Crystal record: Nb2Ni5Pd5 (Pmmm)

Nb2Ni5Pd5 was derived from NbNi5 (Cmmm) by making a 1 + 1 superlattice of Ni and Pd (100) planes.

We optimised the atoms and lattice with plane-wave r2SCAN in VASP, keeping the symmetry. We then ran the hybrid HSE06 (VASP) on the result. For comparison we relaxed it with PBEsol (VASP) and the machine-learned potential MACE-MPA-0.

Computing times, on virtual CPUs of a shared Intel Xeon server
Method | k-points | One run
r2SCAN (VASP) | 9×9×3 | not given
r2SCAN (GPAW) | 9×9×3 | 12 min on 8 CPUs
PBEsol (VASP) | 9×9×3 | not given
revTPSS (VASP) | 9×9×3 | not given
MS1 (VASP) | 9×9×3 | not given
HSE06 (VASP) | 10×10×4 | not given
MACE-MPA-0 | n/a | under 1 s on 1 CPU
One run is the wall time to compute the 12-atom cell from scratch, at fixed geometry with those k-points, plus any analysis of its bands, orbitals and charges, which differs between methods. HSE06 (VASP) takes its exact exchange from every second k-point along each axis.

The properties listed below are for a state with no moment on Ni. HSE06 tends to make a metal's bands too wide and its moments too large, so a GGA is often nearer to measurement. The density of states is a broadened average over interpolated bands, and can be 20% or more from the value at the Fermi level itself.

The crystal is orthorhombic (Pmmm). Its primitive cell in extended XYZ format, in Å:
12
Lattice="0 0 -3.7163 0 -3.849 0 -11.3151 0 0" pbc="T T T"
Pd -5.658 -1.924 0
Pd -3.746 0 0
Pd -7.569 0 0
Pd -1.863 -1.924 0
Pd -9.452 -1.924 0
Ni 0 -1.924 -1.858
Ni -9.565 0 -1.858
Ni -1.75 0 -1.858
Ni -7.566 -1.924 -1.858
Ni -3.749 -1.924 -1.858
Nb 0 0 0
Nb -5.658 0 -1.858

Formation energy (eV/atom): r2SCAN gives −0.204, PBEsol gives −0.245, MACE-MPA-0 gives −0.229
Volume per atom (Å³): r2SCAN gives 13.49, PBEsol gives 13.22, MACE-MPA-0 gives 13.91
Bulk modulus (GPa): MACE-MPA-0 gives 185
Density of states within 0.4 eV of E_F (states/eV per atom): r2SCAN gives 0.79, HSE06 gives 0.46, PBEsol gives 0.83

It has no band gap in r2SCAN, and the states at the Fermi level are mainly Ni d and Pd d. It has none in HSE06 either.

At 0 K, MACE-MPA-0 finds no imaginary vibration in a supercell of 48 atoms.